Relaxed structures: SrHfO3

The amount of F in SrHfO3 was varied, by putting it in place of one O atom (4-fold site) in cells of 20 and 10 atoms. In each cell the atoms and the lattice relaxed.

SrHfO3 (Imma), relaxed in r2SCAN (VASP):
{"group": "Imma", "cell": {"a": 5.775, "b": 8.12, "c": 5.796}, "sites": [["Hf", "4a", 0, 0, 0], ["O", "4e", 0, 0.25, 0.0722], ["O", "8g", 0.25, 0.039, 0.75], ["Sr", "4e", 0, 0.25, 0.5076]]}

F substituting for O (4-fold site) in SrHfO3 (Imma), 8.33% F, relaxed in r2SCAN (VASP):
20
Lattice="5.809 -0.0402 0 0.0402 -5.8453 0 0 0 -8.0793" pbc="T T T"
O 4.387 -4.414 -7.962
O 1.482 -4.394 -7.675
Sr 5.781 -2.957 -6.151
Sr 2.952 -0.026 -6.151
O 3.114 -2.592 -6.046
O 5.62 -0.391 -6.046
F 1.482 -4.394 -4.498
O 4.387 -4.414 -4.187
Hf 2.999 -2.871 -4.014
Hf 5.734 -0.112 -4.014
O 1.462 -1.471 -3.906
O 4.367 -1.491 -3.577
O 0.282 -5.448 -2.039
O 2.683 -3.34 -2.039
Sr 0.057 -2.906 -1.951
Sr 2.867 -0.036 -1.951
O 4.367 -1.491 -0.361
O 1.462 -1.471 -0.135
Hf 0.047 -5.837 -0.006
Hf 2.917 -2.951 -0.006

F substituting for O (4-fold site) in SrHfO3 (Imma), 8.33% F, relaxed in PBEsol (Quantum ESPRESSO):
20
Lattice="5.7872 -0.0329 0 0.0326 -5.85 0 0 0 -8.0606" pbc="T T T"
O 4.365 -4.412 -7.86
O 1.471 -4.396 -7.63
Sr 2.993 -5.858 -6.144
Sr 5.737 -2.967 -6.144
O 3.066 -2.523 -6.032
O 5.631 -0.452 -6.032
F 1.471 -4.396 -4.516
O 4.365 -4.412 -4.272
Hf 2.985 -2.872 -4.003
Hf 5.712 -0.102 -4.003
O 1.455 -1.471 -3.805
O 4.349 -1.487 -3.537
O 0.241 -5.387 -2.034
O 2.702 -3.405 -2.034
Sr 0.07 -2.886 -1.945
Sr 2.84 -0.055 -1.945
O 4.349 -1.487 -0.38
O 1.455 -1.471 -0.217
Hf 0.04 -5.841 -0.006
Hf 2.902 -2.951 -0.006

F substituting for O (4-fold site) in SrHfO3 (Imma), 16.7% F, relaxed in r2SCAN (VASP):
10
Lattice="-2.891 2.983 -4.0418 2.8785 2.9701 4.0418 2.891 -2.983 -4.0418" pbc="T T T"
F 1.439 1.485 -4.487
O -1.446 1.492 -4.217
O 1.446 -1.492 -3.899
Sr 2.821 0.007 -2.027
O 0.204 0.406 -2.024
O 2.675 2.564 -2.024
Sr 0.058 2.963 -2.027
Hf 0.081 0.078 0.023
Hf 2.798 2.892 0.023
O 1.439 1.485 0.45

F substituting for O (4-fold site) in SrHfO3 (Imma), 16.7% F, relaxed in PBEsol (Quantum ESPRESSO):
10
Lattice="-2.9273 2.9513 -4.0268 2.9112 2.9351 4.0268 2.9273 -2.9513 -4.0268" pbc="T T T"
F 1.456 1.468 -4.502
O -1.464 1.476 -4.219
O 1.464 -1.476 -3.86
Sr 2.82 -0.014 -2.032
O 0.237 0.433 -2.016
O 2.674 2.502 -2.016
Sr 0.091 2.949 -2.032
Hf 0.08 0.078 0.026
Hf 2.831 2.857 0.026
O 1.456 1.468 0.492
